Relaxed structures: YScZr

In YScZr, every Zr atom was replaced by Ti, Hf or Ta. Each began in the structure of YScZr, and the atoms and the lattice relaxed within its symmetry.

YScZr (I4mm), relaxed in r2SCAN (our DFT code):
{"group": "I4mm", "cell": {"a": 3.333, "c": 14.446}, "sites": [["Sc", "2a", 0, 0, 0.6854], ["Y", "2a", 0, 0, 0.0001], ["Zr", "2a", 0, 0, 0.3323]]}

YScZr (I4mm), relaxed in MS-PBEl (VASP):
{"group": "I4mm", "cell": {"a": 3.352, "c": 14.436}, "sites": [["Sc", "2a", 0, 0, 0.6852], ["Y", "2a", 0, 0, 0.9994], ["Zr", "2a", 0, 0, 0.3331]]}

YScZr (I4mm), relaxed in optB88-vdW (SIESTA):
{"group": "I4mm", "cell": {"a": 3.305, "c": 14.174}, "sites": [["Sc", "2a", 0, 0, 0.6841], ["Y", "2a", 0, 0, 0.0012], ["Zr", "2a", 0, 0, 0.3324]]}

YScTi (I4mm), unstable to distortion according to a learned potential, relaxed in r2SCAN (our DFT code):
{"group": "I4mm", "cell": {"a": 3.272, "c": 13.791}, "sites": [["Sc", "2a", 0, 0, 0.6917], ["Ti", "2a", 0, 0, 0.3323], ["Y", "2a", 0, 0, 0.9937]]}

YScTi (I4mm), unstable to distortion according to a learned potential, relaxed in MS-PBEl (VASP):
{"group": "I4mm", "cell": {"a": 3.303, "c": 13.782}, "sites": [["Sc", "2a", 0, 0, 0.6915], ["Ti", "2a", 0, 0, 0.3332], ["Y", "2a", 0, 0, 0.9931]]}

YScTi (I4mm), unstable to distortion according to a learned potential, relaxed in optB88-vdW (SIESTA):
{"group": "I4mm", "cell": {"a": 3.244, "c": 13.552}, "sites": [["Sc", "2a", 0, 0, 0.6904], ["Ti", "2a", 0, 0, 0.3322], ["Y", "2a", 0, 0, 0.9951]]}

YScHf (I4mm), relaxed in r2SCAN (our DFT code):
{"group": "I4mm", "cell": {"a": 3.281, "c": 14.621}, "sites": [["Hf", "2a", 0, 0, 0.3321], ["Sc", "2a", 0, 0, 0.6868], ["Y", "2a", 0, 0, 0.9988]]}

YScHf (I4mm), relaxed in MS-PBEl (VASP):
{"group": "I4mm", "cell": {"a": 3.309, "c": 14.445}, "sites": [["Hf", "2a", 0, 0, 0.3331], ["Sc", "2a", 0, 0, 0.6872], ["Y", "2a", 0, 0, 0.9975]]}

YScHf (I4mm), relaxed in optB88-vdW (SIESTA):
{"group": "I4mm", "cell": {"a": 3.259, "c": 14.304}, "sites": [["Hf", "2a", 0, 0, 0.3322], ["Sc", "2a", 0, 0, 0.6853], ["Y", "2a", 0, 0, 0.0002]]}

YScTa (I4mm), unstable to distortion according to a learned potential, relaxed in r2SCAN (our DFT code):
{"group": "I4mm", "cell": {"a": 3.111, "c": 15.007}, "sites": [["Sc", "2a", 0, 0, 0.6943], ["Ta", "2a", 0, 0, 0.3324], ["Y", "2a", 0, 0, 0.991]]}

YScTa (I4mm), unstable to distortion according to a learned potential, relaxed in MS-PBEl (VASP):
{"group": "I4mm", "cell": {"a": 3.135, "c": 14.851}, "sites": [["Sc", "2a", 0, 0, 0.6946], ["Ta", "2a", 0, 0, 0.333], ["Y", "2a", 0, 0, 0.9901]]}

YScTa (I4mm), unstable to distortion according to a learned potential, relaxed in optB88-vdW (SIESTA):
{"group": "I4mm", "cell": {"a": 3.107, "c": 14.685}, "sites": [["Sc", "2a", 0, 0, 0.6928], ["Ta", "2a", 0, 0, 0.3326], ["Y", "2a", 0, 0, 0.9923]]}

YScTi (I4mm), held on the lattice of YScZr, relaxed in PBEsol (our DFT code):
{"group": "I4mm", "cell": {"a": 3.275, "c": 14.095}, "sites": [["Sc", "2a", 0, 0, 0.6926], ["Ti", "2a", 0, 0, 0.3327], ["Y", "2a", 0, 0, 0.9924]]}

YScTi (I4mm), held on the lattice of YScZr, relaxed in r2SCAN (our DFT code):
{"group": "I4mm", "cell": {"a": 3.333, "c": 14.446}, "sites": [["Sc", "2a", 0, 0, 0.6941], ["Ti", "2a", 0, 0, 0.3323], ["Y", "2a", 0, 0, 0.9913]]}

YScTi (I4mm), held on the lattice of YScZr, relaxed in MS-PBEl (VASP):
{"group": "I4mm", "cell": {"a": 3.353, "c": 14.437}, "sites": [["Sc", "2a", 0, 0, 0.6939], ["Ti", "2a", 0, 0, 0.3325], ["Y", "2a", 0, 0, 0.9914]]}

YScTi (I4mm), held on the lattice of YScZr, relaxed in optB88-vdW (SIESTA):
{"group": "I4mm", "cell": {"a": 3.306, "c": 14.172}, "sites": [["Sc", "2a", 0, 0, 0.6928], ["Ti", "2a", 0, 0, 0.332], ["Y", "2a", 0, 0, 0.9929]]}
